Monoclinic Li6LaYBi4 from first principles

The starting structure is that of Li3YBi2 (P-3m1), with half of the Y replaced by La in one ordered arrangement.

Structure relaxed by PBE in the program VASP. Relaxed separately: the machine-learned potential SevenNet-0+D3(BJ).

Computing times, on virtual CPUs of a shared server
Method | k-points | One run
PBE (VASP) | 3×5×3 | not given
SCAN (GPAW) | 3×5×3 | 21 min on 2 CPUs
SevenNet-0+D3(BJ) | n/a | under 1 s on 1 CPU
One run is the wall time to compute the 12-atom cell from scratch, at fixed geometry with those k-points, plus any analysis of its bands, orbitals and charges, which differs between methods.

Method | Formation energy (eV/atom) | Volume per atom (Å³) | Bulk modulus (GPa)
PBE | −0.717 | 23.72 | n/a
SevenNet-0+D3(BJ) | −0.750 | 22.51 | 43

It has no band gap in PBE.

At 0 K, SevenNet-0+D3(BJ) finds no imaginary vibration in a supercell of 24 atoms.

The crystal is monoclinic (P2/m). Its primitive cell in POSCAR format:
Li6LaYBi4
1.0
7.4475 0 -0.0108
0 4.7059 0
-0.0119 0 8.1215
Li Y La Bi
6 1 1 4
Direct
0.3588 0 0.3345
0.6512 0.5 0.1683
0.5 0 0
0.3488 0.5 0.8317
0.6412 0 0.6655
0.5 0.5 0.5
0 0.5 0.5
0 0 0
0.7535 0 0.3387
0.2567 0.5 0.172
0.7433 0.5 0.828
0.2465 0 0.6613